Relaxed structures from a DFT study of interstitial H in Al2O3 (R-3c)

They can include metastable forms and reference structures, such as a clean host or a free molecule. Learned potentials proposed many of the starting structures, and made any amorphous part.

A periodic cell (Al76HO114, atomic moments summing to 0.7 μB), relaxed in r2SCAN:
191
Lattice="7.1392 9.6176 4.3319 11.8987 -1.3739 -4.3319 -4.7595 10.9915 -4.3319" pbc="T T T"
O 7.823 8.139 -7.608
O 5.48 9.731 -7.581
O 8.062 10.993 -7.58
Al 7.126 9.628 -6.736
H 9.519 8.242 -6.497
Al 7.124 6.863 -6.26
Al 4.752 10.994 -6.257
Al 9.521 11.007 -6.26
O 8.79 4.221 -5.413
O 6.211 5.49 -5.415
O 10.976 5.495 -5.416
O 8.761 6.722 -5.387
O 4.029 6.758 -5.415
O 11.215 8.348 -5.387
O 1.652 8.354 -5.416
O 6.41 8.357 -5.416
O 3.836 9.617 -5.415
O 8.58 9.66 -5.388
O 1.65 10.881 -5.414
O 6.399 10.886 -5.414
O 11.171 10.88 -5.416
O 4.028 12.479 -5.414
O 8.788 12.485 -5.416
O 6.216 13.74 -5.415
O 10.977 13.741 -5.415
O 8.789 15.005 -5.416
Al 7.139 4.119 -4.571
Al 11.899 4.121 -4.573
Al 0.004 8.238 -4.579
Al 4.759 8.244 -4.573
Al 9.519 8.244 -4.571
Al 2.38 12.367 -4.572
Al 7.137 12.367 -4.572
Al 11.899 12.366 -4.573
Al 9.518 16.488 -4.573
Al 11.898 1.374 -4.091
Al 4.76 5.494 -4.092
Al 9.516 5.489 -4.084
Al -2.38 9.618 -4.093
Al 2.38 9.618 -4.091
Al 7.135 9.623 -4.085
Al 11.906 9.618 -4.085
Al 4.76 13.741 -4.091
Al 9.517 13.74 -4.092
Al 11.896 17.86 -4.092
O 12.628 5.385 -3.25
O 0.74 6.975 -3.25
O 5.489 6.98 -3.25
O -1.441 8.201 -3.276
O -1.623 11.139 -3.276
O 10.44 12.365 -3.25
O -1.652 13.641 -3.25
O 12.81 16.48 -3.25
O 8.058 0.001 -3.247
O 10.246 1.263 -3.249
O 7.867 2.857 -3.248
O 12.626 2.86 -3.25
O 5.68 4.121 -3.249
O 10.441 4.12 -3.248
O 3.111 5.382 -3.249
O 7.866 5.378 -3.242
O 10.247 6.979 -3.248
O 3.303 8.244 -3.249
O 8.061 8.246 -3.248
O 12.827 8.245 -3.243
O 0.729 9.505 -3.248
O 5.487 9.507 -3.248
O 10.25 9.505 -3.248
O 3.11 11.104 -3.249
O 7.864 11.108 -3.243
O 12.629 11.104 -3.248
O 0.928 12.372 -3.248
O 5.679 12.368 -3.248
O 3.111 13.63 -3.248
O 7.868 13.63 -3.25
O 12.627 13.626 -3.249
O 5.488 15.225 -3.25
O 10.245 15.223 -3.25
O 15.006 15.225 -3.248
O 8.061 16.487 -3.25
O 10.246 17.749 -3.25
Al 4.76 2.748 -2.407
Al 9.518 2.748 -2.406
Al 14.277 2.755 -2.407
Al -2.382 6.854 -2.404
Al 2.387 6.867 -2.407
Al 7.139 6.869 -2.407
Al 11.9 6.87 -2.407
Al 0.015 10.998 -2.404
Al 4.76 10.993 -2.406
Al 9.518 10.991 -2.407
Al 14.279 10.991 -2.405
Al 2.38 15.115 -2.406
Al 7.139 15.113 -2.408
Al 11.893 15.108 -2.407
Al 9.518 19.234 -2.407
Al 4.759 0.001 -1.925
Al 2.381 4.122 -1.926
Al 7.139 4.121 -1.924
Al 11.897 4.123 -1.925
Al 0.013 8.234 -1.928
Al 4.761 8.244 -1.925
Al 9.519 8.243 -1.924
Al 14.279 8.244 -1.924
Al 2.385 12.37 -1.925
Al 7.139 12.366 -1.925
Al 11.898 12.364 -1.925
Al 16.659 12.358 -1.925
Al 0 16.488 -1.926
Al 4.761 16.487 -1.925
Al 9.518 16.486 -1.927
O 4.032 1.492 -1.089
O 1.458 2.749 -1.084
O 6.218 2.749 -1.082
O -0.728 4.009 -1.083
O 4.031 4.013 -1.084
O 8.79 4.011 -1.082
O 1.652 5.606 -1.083
O 6.41 5.607 -1.082
O 11.169 5.608 -1.083
O 15.927 5.606 -1.084
O 3.841 6.869 -1.085
O 8.597 6.869 -1.083
O 13.357 6.87 -1.082
O 1.659 8.13 -1.083
O 6.411 8.133 -1.084
O 11.17 8.132 -1.083
O 15.927 8.133 -1.082
O 4.032 9.729 -1.083
O 8.789 9.729 -1.083
O 13.549 9.729 -1.082
O 1.468 10.998 -1.082
O 6.218 10.991 -1.082
O 10.977 10.991 -1.083
O 15.736 10.989 -1.082
O 4.033 12.255 -1.082
O 8.79 12.254 -1.082
O 13.549 12.253 -1.082
O 6.411 13.849 -1.083
O 11.167 13.848 -1.084
O 1.651 13.852 -1.083
O 3.838 15.114 -1.082
O 8.599 15.111 -1.084
O 1.65 16.375 -1.084
O 6.415 16.371 -1.089
O 4.029 17.973 -1.084
O 6.218 19.234 -1.083
Al 2.383 1.38 -0.247
Al 4.761 5.496 -0.241
Al 9.519 5.496 -0.24
Al 2.382 9.618 -0.24
Al 7.139 9.617 -0.241
Al 11.899 9.617 -0.241
Al 16.657 9.617 -0.24
Al 4.761 13.739 -0.24
Al 9.519 13.738 -0.241
Al 2.373 17.861 -0.247
Al 4.76 2.751 0.24
Al 2.381 6.871 0.24
Al 7.139 6.87 0.24
Al 11.899 6.87 0.24
Al 4.761 10.991 0.241
Al 9.519 10.991 0.24
Al 14.277 10.991 0.241
Al 2.38 15.113 0.241
Al 7.141 15.111 0.239
O 5.489 4.234 1.083
O 3.302 5.499 1.083
O 8.061 5.497 1.083
O 5.489 6.758 1.082
O 10.248 6.758 1.083
O 3.11 8.355 1.082
O 7.868 8.355 1.082
O 12.627 8.355 1.083
O 5.681 9.618 1.082
O 10.441 9.618 1.083
O 3.111 10.881 1.084
O 7.869 10.88 1.083
O 12.627 10.88 1.082
O 5.489 12.473 1.084
O 10.248 12.476 1.082
O 3.301 13.738 1.083
O 8.062 13.738 1.083
O 5.49 14.994 1.083
Al 4.759 8.244 1.924
Al 9.519 8.244 1.924
Al 7.14 12.364 1.925
Al 7.138 9.617 2.406
O 6.211 8.242 3.242
O 8.791 9.508 3.248
O 6.41 11.102 3.25

A periodic cell (Al32HO48, charge +1), relaxed in HSE06:
81
Lattice="-4.7595 -8.2436 0 -9.5189 0 0 -4.7595 -2.7479 -8.6638" pbc="T T T"
Al -11.887 -4.121 -8.453
Al -14.283 -8.235 -8.411
Al -9.536 -8.239 -8.412
Al -7.169 -4.131 -8.431
O -13.376 -9.607 -7.571
O -8.608 -9.62 -7.562
O -11.185 -8.356 -7.565
O -15.94 -8.334 -7.585
O -8.8 -6.753 -7.575
O -13.558 -6.728 -7.566
O -10.985 -5.486 -7.573
O -6.205 -5.47 -7.566
O -8.805 -4.235 -7.573
O -11.174 -2.627 -7.582
O -6.483 -2.627 -7.599
O -13.512 -4.16 -7.498
Al -4.903 -2.684 -6.797
Al -11.901 -6.858 -6.731
Al -7.149 -6.844 -6.733
Al -9.523 -2.753 -6.732
Al -16.611 -9.548 -6.299
Al -11.945 -9.595 -6.247
Al -14.286 -5.498 -6.227
Al -9.527 -5.501 -6.248
H -12.678 -3.485 -6.24
O -12.7 -2.831 -5.48
O -10.242 -9.754 -5.422
O -15.01 -9.728 -5.409
O -12.642 -8.122 -5.402
O -7.869 -8.142 -5.414
O -15.212 -6.867 -5.404
O -10.451 -6.877 -5.405
O -12.623 -5.593 -5.388
O -7.872 -5.614 -5.409
O -10.245 -4.023 -5.392
O -5.485 -3.985 -5.406
O -8.071 -2.747 -5.406
Al -9.517 -8.253 -4.577
Al -14.291 -8.241 -4.558
Al -7.163 -4.132 -4.564
Al -11.826 -4.198 -4.446
Al -11.909 -6.898 -4.077
Al -7.145 -6.875 -4.077
Al -9.517 -2.745 -4.08
Al -4.822 -2.78 -4.045
O -10.973 -8.264 -3.252
O -4.024 -1.304 -3.289
O -6.223 -8.251 -3.24
O -13.559 -6.984 -3.235
O -8.797 -6.999 -3.244
O -11.174 -5.417 -3.206
O -6.418 -5.381 -3.246
O -8.607 -4.128 -3.236
O -3.834 -4.121 -3.241
O -11.168 -2.877 -3.226
O -6.443 -2.865 -3.232
O -8.803 -1.261 -3.242
Al -9.513 -5.51 -2.391
Al -4.772 -5.502 -2.397
Al -7.159 -1.371 -2.408
Al -2.388 -1.381 -2.408
Al -14.291 -8.245 -1.914
Al -9.53 -8.249 -1.924
Al -11.908 -4.126 -1.866
Al -7.152 -4.122 -1.911
O -12.632 -8.358 -1.08
O -7.883 -8.367 -1.093
O -10.252 -6.763 -1.078
O -5.501 -6.762 -1.071
O -12.838 -5.499 -1.067
O -8.075 -5.493 -1.073
O -10.254 -4.239 -1.062
O -5.498 -4.236 -1.075
O -7.884 -2.629 -1.064
O -3.118 -2.637 -1.07
O -10.445 -1.373 -1.059
O -5.69 -1.382 -1.089
Al -11.905 -6.872 -0.258
Al -7.163 -6.868 -0.249
Al -9.533 -2.757 -0.237
Al -4.772 -2.752 -0.231

A periodic cell (Al32HO48, net moment 1 μB), relaxed in HSE06:
81
Lattice="-4.7595 -8.2436 0 -9.5189 0 0 -4.7595 -2.7479 -8.6638" pbc="T T T"
Al -14.295 -8.235 -8.411
Al -9.536 -8.239 -8.411
Al -11.916 -4.116 -8.417
Al -7.158 -4.116 -8.412
O -13.369 -9.607 -7.568
O -8.611 -9.612 -7.57
O -11.186 -8.353 -7.568
O -15.946 -8.339 -7.57
O -8.802 -6.754 -7.571
O -13.569 -6.747 -7.569
O -10.98 -5.528 -7.595
O -6.241 -5.493 -7.57
O -13.607 -4.22 -7.595
O -8.81 -4.228 -7.569
O -11.163 -2.597 -7.595
O -6.435 -2.628 -7.569
Al -11.919 -6.877 -6.724
Al -7.157 -6.864 -6.728
Al -9.525 -2.737 -6.724
Al -4.788 -2.733 -6.725
H -11.915 -4.118 -6.486
Al -16.672 -9.597 -6.248
Al -11.915 -9.61 -6.243
Al -14.308 -5.494 -6.246
Al -9.526 -5.497 -6.247
O -15.022 -9.727 -5.402
O -10.27 -9.719 -5.402
O -12.647 -8.134 -5.402
O -7.888 -8.121 -5.404
O -15.222 -6.867 -5.404
O -10.462 -6.861 -5.402
O -12.67 -5.633 -5.377
O -7.879 -5.603 -5.403
O -10.226 -4.011 -5.377
O -5.503 -4.002 -5.403
O -12.852 -2.703 -5.379
O -8.072 -2.737 -5.403
Al -14.296 -8.237 -4.56
Al -9.537 -8.236 -4.56
Al -11.917 -4.114 -4.555
Al -7.156 -4.114 -4.561
Al -11.919 -6.868 -4.072
Al -7.156 -6.864 -4.08
Al -9.53 -2.743 -4.072
Al -4.778 -2.736 -4.074
O -10.994 -8.237 -3.235
O -6.236 -8.239 -3.239
O -13.569 -6.981 -3.23
O -8.807 -6.972 -3.24
O -11.189 -5.378 -3.236
O -6.427 -5.376 -3.241
O -8.606 -4.115 -3.231
O -3.855 -4.114 -3.236
O -11.184 -2.852 -3.236
O -6.425 -2.852 -3.235
O -8.809 -1.256 -3.235
O -4.053 -1.249 -3.231
Al -9.535 -5.489 -2.397
Al -4.778 -5.491 -2.398
Al -7.157 -1.368 -2.394
Al -2.399 -1.367 -2.397
Al -14.297 -8.238 -1.911
Al -9.536 -8.235 -1.912
Al -11.915 -4.115 -1.915
Al -7.155 -4.115 -1.911
O -12.642 -8.348 -1.072
O -7.887 -8.349 -1.068
O -5.505 -6.754 -1.069
O -10.262 -6.746 -1.078
O -12.839 -5.489 -1.073
O -8.078 -5.488 -1.069
O -10.264 -4.227 -1.072
O -5.5 -4.234 -1.078
O -7.888 -2.63 -1.073
O -3.128 -2.631 -1.073
O -10.466 -1.368 -1.079
O -5.699 -1.368 -1.072
Al -11.912 -6.857 -0.237
Al -7.156 -6.862 -0.229
Al -9.542 -2.739 -0.236
Al -4.776 -2.746 -0.236

A periodic cell (Al32HO48, charge -1), relaxed in HSE06:
81
Lattice="-4.7595 -8.2436 0 -9.5189 0 0 -4.7595 -2.7479 -8.6638" pbc="T T T"
Al -14.274 -8.22 -8.429
Al -9.505 -8.227 -8.43
Al -7.135 -4.112 -8.428
Al -11.892 -4.104 -8.156
O -13.34 -9.587 -7.575
O -8.586 -9.596 -7.582
O -11.155 -8.351 -7.575
O -15.92 -8.305 -7.584
O -8.758 -6.758 -7.584
O -13.547 -6.74 -7.58
O -10.903 -5.606 -7.624
O -6.238 -5.494 -7.583
O -13.686 -4.208 -7.627
O -8.78 -4.219 -7.58
O -6.419 -2.617 -7.576
O -11.085 -2.497 -7.624
Al -11.897 -6.881 -6.721
Al -7.133 -6.853 -6.738
Al -9.484 -2.722 -6.722
Al -4.773 -2.711 -6.722
H -11.892 -4.103 -6.493
Al -16.644 -9.573 -6.263
Al -14.298 -5.488 -6.265
Al -9.49 -5.498 -6.264
Al -11.891 -9.6 -6.248
O -14.995 -9.713 -5.404
O -10.266 -9.696 -5.401
O -12.622 -8.148 -5.402
O -7.868 -8.102 -5.411
O -15.202 -6.865 -5.41
O -10.437 -6.857 -5.404
O -12.697 -5.714 -5.36
O -7.844 -5.592 -5.41
O -10.099 -4.001 -5.361
O -5.483 -3.99 -5.406
O -8.026 -2.717 -5.403
O -12.879 -2.602 -5.36
Al -11.894 -4.105 -4.832
Al -14.267 -8.233 -4.556
Al -9.518 -8.226 -4.557
Al -7.128 -4.098 -4.557
Al -11.899 -6.858 -4.063
Al -7.132 -6.853 -4.091
Al -9.504 -2.738 -4.065
Al -4.751 -2.721 -4.065
O -11.154 -5.368 -3.272
O -3.834 -4.113 -3.275
O -11.165 -2.832 -3.273
O -10.977 -8.226 -3.217
O -6.214 -8.226 -3.248
O -13.551 -6.986 -3.223
O -8.779 -6.959 -3.248
O -6.402 -5.371 -3.249
O -8.565 -4.103 -3.224
O -6.396 -2.835 -3.218
O -8.781 -1.253 -3.218
O -4.038 -1.226 -3.224
Al -9.517 -5.476 -2.416
Al -4.747 -5.477 -2.416
Al -2.373 -1.363 -2.416
Al -7.132 -1.358 -2.309
Al -11.89 -4.104 -2.013
Al -14.266 -8.23 -1.905
Al -9.517 -8.228 -1.906
Al -7.131 -4.099 -1.906
O -7.862 -8.335 -1.073
O -10.231 -6.72 -1.097
O -5.484 -6.747 -1.074
O -12.806 -5.48 -1.105
O -8.049 -5.479 -1.074
O -10.241 -4.209 -1.103
O -5.466 -4.236 -1.099
O -3.108 -2.626 -1.104
O -10.459 -1.36 -1.098
O -12.628 -8.34 -1.046
O -7.858 -2.63 -1.049
O -5.668 -1.349 -1.049
Al -11.882 -6.847 -0.257
Al -9.52 -2.725 -0.257
Al -4.753 -2.741 -0.257
Al -7.132 -6.853 -0.231

A periodic cell (Al32HO48, charge +1), relaxed in DD-RSH-CAM:
81
Lattice="-4.7595 -8.2436 0 -9.5189 0 0 -4.7595 -2.7479 -8.6638" pbc="T T T"
Al -11.889 -4.118 -8.452
Al -14.284 -8.234 -8.412
Al -9.534 -8.234 -8.415
Al -7.168 -4.129 -8.436
O -13.376 -9.606 -7.57
O -8.61 -9.616 -7.563
O -11.185 -8.358 -7.568
O -15.94 -8.337 -7.582
O -13.557 -6.726 -7.566
O -8.799 -6.749 -7.573
O -10.985 -5.487 -7.573
O -6.208 -5.469 -7.568
O -8.803 -4.236 -7.575
O -11.171 -2.623 -7.583
O -6.477 -2.624 -7.6
O -13.518 -4.162 -7.503
Al -4.901 -2.686 -6.801
Al -11.9 -6.859 -6.73
Al -7.146 -6.842 -6.73
Al -9.521 -2.755 -6.731
Al -11.948 -9.592 -6.25
Al -16.606 -9.544 -6.307
Al -14.285 -5.494 -6.23
Al -9.527 -5.498 -6.25
H -12.659 -3.456 -6.214
O -12.687 -2.83 -5.477
O -10.238 -9.759 -5.427
O -15.008 -9.729 -5.413
O -12.642 -8.122 -5.401
O -7.867 -8.142 -5.415
O -15.209 -6.865 -5.405
O -10.45 -6.877 -5.408
O -12.621 -5.597 -5.387
O -7.873 -5.615 -5.411
O -10.244 -4.023 -5.387
O -5.483 -3.983 -5.402
O -8.071 -2.745 -5.407
Al -9.518 -8.254 -4.576
Al -14.292 -8.242 -4.556
Al -7.166 -4.133 -4.563
Al -11.822 -4.204 -4.439
Al -11.905 -6.902 -4.081
Al -7.142 -6.873 -4.081
Al -9.515 -2.745 -4.081
Al -4.832 -2.783 -4.04
O -10.974 -8.269 -3.251
O -4.028 -1.305 -3.29
O -6.224 -8.252 -3.243
O -13.557 -6.989 -3.237
O -8.794 -7.004 -3.245
O -11.174 -5.415 -3.208
O -6.42 -5.379 -3.243
O -8.606 -4.131 -3.236
O -3.836 -4.123 -3.241
O -11.167 -2.88 -3.228
O -6.445 -2.868 -3.23
O -8.803 -1.26 -3.24
Al -9.515 -5.514 -2.391
Al -4.771 -5.506 -2.396
Al -7.16 -1.374 -2.403
Al -2.389 -1.382 -2.409
Al -14.295 -8.245 -1.918
Al -9.534 -8.247 -1.925
Al -11.909 -4.125 -1.866
Al -7.155 -4.122 -1.91
O -12.635 -8.36 -1.081
O -7.886 -8.37 -1.097
O -10.254 -6.761 -1.078
O -5.503 -6.759 -1.07
O -12.838 -5.499 -1.068
O -8.077 -5.495 -1.074
O -10.256 -4.244 -1.062
O -5.498 -4.238 -1.076
O -7.887 -2.627 -1.059
O -3.119 -2.637 -1.069
O -10.447 -1.375 -1.063
O -5.692 -1.381 -1.086
Al -11.908 -6.875 -0.259
Al -7.165 -6.871 -0.249
Al -9.539 -2.76 -0.236
Al -4.775 -2.752 -0.228

A periodic cell (Al32HO48, net moment 1 μB), relaxed in DD-RSH-CAM:
81
Lattice="-4.7595 -8.2436 0 -9.5189 0 0 -4.7595 -2.7479 -8.6638" pbc="T T T"
Al -14.295 -8.235 -8.412
Al -9.536 -8.239 -8.412
Al -11.916 -4.116 -8.427
Al -7.158 -4.115 -8.413
O -13.367 -9.607 -7.568
O -8.609 -9.612 -7.57
O -11.186 -8.354 -7.568
O -15.947 -8.341 -7.569
O -8.803 -6.752 -7.57
O -13.569 -6.745 -7.569
O -10.979 -5.523 -7.593
O -6.239 -5.493 -7.57
O -13.603 -4.222 -7.593
O -8.81 -4.229 -7.569
O -11.167 -2.599 -7.593
O -6.436 -2.626 -7.569
Al -11.918 -6.877 -6.723
Al -7.157 -6.863 -6.727
Al -9.525 -2.736 -6.724
Al -4.789 -2.733 -6.725
H -11.915 -4.118 -6.486
Al -16.673 -9.597 -6.249
Al -11.915 -9.61 -6.244
Al -14.308 -5.495 -6.247
Al -9.525 -5.497 -6.248
O -15.022 -9.728 -5.403
O -10.269 -9.721 -5.403
O -12.646 -8.133 -5.403
O -7.887 -8.12 -5.404
O -15.223 -6.868 -5.404
O -10.463 -6.861 -5.402
O -12.665 -5.631 -5.379
O -7.878 -5.605 -5.403
O -10.23 -4.009 -5.379
O -5.503 -4.002 -5.404
O -12.853 -2.707 -5.381
O -8.075 -2.738 -5.404
Al -14.296 -8.237 -4.559
Al -9.537 -8.236 -4.559
Al -7.156 -4.114 -4.56
Al -11.916 -4.115 -4.545
Al -11.92 -6.867 -4.075
Al -7.156 -6.864 -4.081
Al -9.531 -2.744 -4.075
Al -4.777 -2.736 -4.076
O -10.993 -8.235 -3.236
O -6.234 -8.239 -3.24
O -13.57 -6.981 -3.23
O -8.807 -6.972 -3.241
O -11.191 -5.378 -3.233
O -6.428 -5.375 -3.241
O -8.605 -4.115 -3.231
O -3.854 -4.113 -3.234
O -11.184 -2.853 -3.233
O -6.425 -2.854 -3.236
O -8.81 -1.255 -3.236
O -4.053 -1.247 -3.232
Al -9.534 -5.489 -2.395
Al -4.778 -5.491 -2.396
Al -7.157 -1.368 -2.395
Al -2.399 -1.366 -2.395
Al -14.297 -8.238 -1.914
Al -9.535 -8.235 -1.915
Al -11.915 -4.115 -1.915
Al -7.155 -4.116 -1.914
O -7.887 -8.351 -1.067
O -12.641 -8.349 -1.075
O -5.504 -6.754 -1.069
O -10.261 -6.745 -1.077
O -12.84 -5.49 -1.072
O -8.079 -5.488 -1.069
O -10.262 -4.229 -1.071
O -5.499 -4.236 -1.077
O -7.888 -2.63 -1.076
O -3.128 -2.63 -1.072
O -10.468 -1.368 -1.078
O -5.7 -1.369 -1.075
Al -11.912 -6.859 -0.234
Al -7.156 -6.863 -0.228
Al -9.541 -2.738 -0.233
Al -4.778 -2.747 -0.234

A periodic cell (Al32HO48, charge -1), relaxed in DD-RSH-CAM:
81
Lattice="-4.7595 -8.2436 0 -9.5189 0 0 -4.7595 -2.7479 -8.6638" pbc="T T T"
Al -14.275 -8.22 -8.43
Al -9.505 -8.227 -8.431
Al -7.135 -4.112 -8.429
Al -11.892 -4.104 -8.16
O -13.337 -9.586 -7.575
O -8.585 -9.596 -7.582
O -11.156 -8.353 -7.575
O -15.921 -8.307 -7.583
O -8.759 -6.757 -7.582
O -13.548 -6.739 -7.58
O -10.901 -5.6 -7.619
O -6.237 -5.494 -7.582
O -13.683 -4.212 -7.622
O -8.781 -4.219 -7.58
O -6.421 -2.614 -7.576
O -11.091 -2.497 -7.619
Al -11.895 -6.882 -6.721
Al -7.133 -6.853 -6.738
Al -9.483 -2.719 -6.722
Al -4.776 -2.712 -6.722
H -11.891 -4.103 -6.493
Al -16.646 -9.571 -6.263
Al -14.298 -5.491 -6.266
Al -9.488 -5.498 -6.264
Al -11.891 -9.6 -6.247
O -14.995 -9.714 -5.404
O -10.265 -9.697 -5.403
O -12.621 -8.147 -5.403
O -7.867 -8.1 -5.411
O -15.205 -6.866 -5.41
O -10.437 -6.857 -5.404
O -12.691 -5.714 -5.364
O -7.842 -5.595 -5.41
O -10.102 -3.997 -5.366
O -5.483 -3.99 -5.406
O -8.028 -2.717 -5.404
O -12.882 -2.607 -5.365
Al -11.893 -4.105 -4.828
Al -14.267 -8.233 -4.555
Al -9.518 -8.227 -4.556
Al -7.128 -4.098 -4.556
Al -11.901 -6.856 -4.066
Al -7.132 -6.853 -4.092
Al -9.505 -2.74 -4.069
Al -4.749 -2.72 -4.068
O -11.155 -5.37 -3.267
O -3.835 -4.111 -3.27
O -11.163 -2.832 -3.267
O -10.975 -8.223 -3.218
O -6.213 -8.226 -3.249
O -13.553 -6.985 -3.224
O -8.78 -6.959 -3.249
O -6.402 -5.369 -3.25
O -8.564 -4.104 -3.225
O -6.394 -2.838 -3.219
O -8.784 -1.252 -3.219
O -4.037 -1.224 -3.226
Al -9.517 -5.476 -2.413
Al -4.748 -5.477 -2.413
Al -2.373 -1.362 -2.413
Al -7.132 -1.358 -2.309
Al -11.89 -4.104 -2.013
Al -14.266 -8.23 -1.908
Al -9.516 -8.229 -1.909
Al -7.132 -4.1 -1.909
O -12.627 -8.339 -1.051
O -7.862 -8.337 -1.072
O -10.229 -6.721 -1.096
O -5.484 -6.746 -1.073
O -12.808 -5.483 -1.103
O -8.05 -5.479 -1.073
O -10.238 -4.21 -1.102
O -5.467 -4.238 -1.097
O -7.86 -2.63 -1.054
O -3.109 -2.624 -1.103
O -10.46 -1.358 -1.096
O -5.667 -1.352 -1.054
Al -11.881 -6.849 -0.253
Al -9.52 -2.723 -0.253
Al -4.755 -2.742 -0.253
Al -7.132 -6.853 -0.229
